Relaxed structures: SrZrO3

Shear strain was applied to SrZrO3 between [100] and [001]. The strain is the decrease of the right angle between them, in hundredths of a radian. Only the atoms relaxed in the strained cells.

SrZrO3 (Cmcm), unstable to distortion according to a learned potential, relaxed in HSE06 (VASP):
{"group": "Cmcm", "cell": {"a": 8.17, "b": 8.252, "c": 8.229}, "sites": [["O", "8e", 0.2101, 0, 0], ["O", "8f", 0, 0.2872, 0.543], ["O", "8g", 0.2051, 0.2548, 0.25], ["Sr", "4c", 0, 0.0061, 0.75], ["Sr", "4c", 0, 0.4888, 0.25], ["Zr", "8d", 0.25, 0.25, 0]]}

SrZrO3 (Cmcm), +1.8% shear strain between [100] and [001], relaxed in HSE06 (VASP):
{"group": "C2/c", "cell": {"a": 8.17, "b": 8.253, "c": 8.229, "beta": 91.03}, "sites": [["O", "8f", 0.0005, 0.287, 0.0432], ["O", "8f", 0.205, 0.2548, 0.7495], ["O", "8f", 0.2103, 0, 0.0004], ["Sr", "4e", 0, 0.0061, 0.25], ["Sr", "4e", 0, 0.4888, 0.75], ["Zr", "4c", 0.25, 0.25, 0], ["Zr", "4d", 0.25, 0.25, 0.5]]}

SrZrO3 (Cmcm), +1.8% shear strain between [100] and [001], relaxed in PBEsol (VASP):
{"group": "C2/c", "cell": {"a": 8.14, "b": 8.238, "c": 8.205, "beta": 91.03}, "sites": [["O", "8f", 0.0006, 0.2882, 0.0462], ["O", "8f", 0.2016, 0.2546, 0.7494], ["O", "8f", 0.2084, 0, 0.0006], ["Sr", "4e", 0, 0.006, 0.25], ["Sr", "4e", 0, 0.4881, 0.75], ["Zr", "4c", 0.25, 0.25, 0], ["Zr", "4d", 0.25, 0.25, 0.5]]}

SrZrO3 (Cmcm), +1.8% shear strain between [100] and [001], relaxed in r2SCAN (VASP):
{"group": "C2/c", "cell": {"a": 8.184, "b": 8.277, "c": 8.247, "beta": 91.03}, "sites": [["O", "8f", 0.0005, 0.287, 0.0443], ["O", "8f", 0.2039, 0.2546, 0.7495], ["O", "8f", 0.2101, 0, 0.0005], ["Sr", "4e", 0, 0.0065, 0.25], ["Sr", "4e", 0, 0.4887, 0.75], ["Zr", "4c", 0.25, 0.25, 0], ["Zr", "4d", 0.25, 0.25, 0.5]]}

SrZrO3 (Cmcm), +3.6% shear strain between [100] and [001], relaxed in HSE06 (VASP):
{"group": "C2/c", "cell": {"a": 8.171, "b": 8.253, "c": 8.23, "beta": 92.06}, "sites": [["O", "8f", 0.001, 0.2866, 0.0435], ["O", "8f", 0.2047, 0.2547, 0.749], ["O", "8f", 0.2108, 0, 0.0008], ["Sr", "4e", 0, 0.006, 0.25], ["Sr", "4e", 0, 0.489, 0.75], ["Zr", "4c", 0.25, 0.25, 0], ["Zr", "4d", 0.25, 0.25, 0.5]]}

SrZrO3 (Cmcm), +3.6% shear strain between [100] and [001], relaxed in PBEsol (VASP):
{"group": "C2/c", "cell": {"a": 8.141, "b": 8.238, "c": 8.206, "beta": 92.06}, "sites": [["O", "8f", 0.0012, 0.2875, 0.0468], ["O", "8f", 0.2011, 0.2544, 0.7488], ["O", "8f", 0.2092, 0, 0.0012], ["Sr", "4e", 0, 0.006, 0.25], ["Sr", "4e", 0, 0.4883, 0.75], ["Zr", "4c", 0.25, 0.25, 0], ["Zr", "4d", 0.25, 0.25, 0.5]]}

SrZrO3 (Cmcm), +3.6% shear strain between [100] and [001], relaxed in r2SCAN (VASP):
{"group": "C2/c", "cell": {"a": 8.185, "b": 8.277, "c": 8.248, "beta": 92.06}, "sites": [["O", "8f", 0.0011, 0.2872, 0.0437], ["O", "8f", 0.2045, 0.2546, 0.749], ["O", "8f", 0.2101, 0, 0.001], ["Sr", "4e", 0, 0.0065, 0.25], ["Sr", "4e", 0, 0.4887, 0.75], ["Zr", "4c", 0.25, 0.25, 0], ["Zr", "4d", 0.25, 0.25, 0.5]]}

SrZrO3 (Cmcm), +5.4% shear strain between [100] and [001], relaxed in HSE06 (VASP):
{"group": "C2/c", "cell": {"a": 8.173, "b": 8.253, "c": 8.232, "beta": 93.09}, "sites": [["O", "8f", 0.0015, 0.2857, 0.0442], ["O", "8f", 0.2041, 0.2546, 0.7485], ["O", "8f", 0.2118, 0, 0.0012], ["Sr", "4e", 0, 0.006, 0.25], ["Sr", "4e", 0, 0.4893, 0.75], ["Zr", "4c", 0.25, 0.25, 0], ["Zr", "4d", 0.25, 0.25, 0.5]]}

SrZrO3 (Cmcm), +5.4% shear strain between [100] and [001], relaxed in PBEsol (VASP):
{"group": "C2/c", "cell": {"a": 8.143, "b": 8.238, "c": 8.207, "beta": 93.09}, "sites": [["O", "8f", 0.0018, 0.287, 0.0472], ["O", "8f", 0.2008, 0.2543, 0.7483], ["O", "8f", 0.2099, 0, 0.0017], ["Sr", "4e", 0, 0.006, 0.25], ["Sr", "4e", 0, 0.4885, 0.75], ["Zr", "4c", 0.25, 0.25, 0], ["Zr", "4d", 0.25, 0.25, 0.5]]}

SrZrO3 (Cmcm), +5.4% shear strain between [100] and [001], relaxed in r2SCAN (VASP):
{"group": "C2/c", "cell": {"a": 8.187, "b": 8.277, "c": 8.25, "beta": 93.09}, "sites": [["O", "8f", 0.0016, 0.2858, 0.0448], ["O", "8f", 0.2035, 0.2544, 0.7484], ["O", "8f", 0.2116, 0, 0.0014], ["Sr", "4e", 0, 0.0064, 0.25], ["Sr", "4e", 0, 0.4891, 0.75], ["Zr", "4c", 0.25, 0.25, 0], ["Zr", "4d", 0.25, 0.25, 0.5]]}
